Relaxed structures: K2HgO2

A uniaxial stress strained K2HgO2 along [110]. Positive strain is tensile. The atoms and the rest of the lattice relaxed, so that the only stress is the imposed one.

K2HgO2 (I4/mmm), -1% uniaxial strain along [110], relaxed in PBEsol (VASP):
{"group": "Fmmm", "cell": {"a": 5.449, "b": 5.511, "c": 13.974}, "sites": [["Hg", "4a", 0, 0, 0], ["K", "8i", 0, 0, 0.3302], ["O", "8i", 0, 0, 0.1417]]}

K2HgO2 (I4/mmm), -0.5% uniaxial strain along [110], relaxed in PBEsol (VASP):
{"group": "Fmmm", "cell": {"a": 5.477, "b": 5.507, "c": 13.96}, "sites": [["Hg", "4a", 0, 0, 0], ["K", "8i", 0, 0, 0.3303], ["O", "8i", 0, 0, 0.1419]]}

K2HgO2 (I4/mmm), +0.5% uniaxial strain along [110], relaxed in PBEsol (VASP):
{"group": "Fmmm", "cell": {"a": 5.501, "b": 5.532, "c": 13.934}, "sites": [["Hg", "4a", 0, 0, 0], ["K", "8i", 0, 0, 0.3305], ["O", "8i", 0, 0, 0.1421]]}

K2HgO2 (I4/mmm), +1% uniaxial strain along [110], relaxed in PBEsol (VASP):
{"group": "Fmmm", "cell": {"a": 5.497, "b": 5.559, "c": 13.922}, "sites": [["Hg", "4a", 0, 0, 0], ["K", "8i", 0, 0, 0.3305], ["O", "8i", 0, 0, 0.1422]]}

K2HgO2 (I4/mmm), +1% uniaxial strain along [110], other dimensions held, relaxed in PBEsol (VASP):
{"group": "Fmmm", "cell": {"a": 5.504, "b": 5.559, "c": 13.947}, "sites": [["Hg", "4a", 0, 0, 0], ["K", "8i", 0, 0, 0.3305], ["O", "8i", 0, 0, 0.142]]}
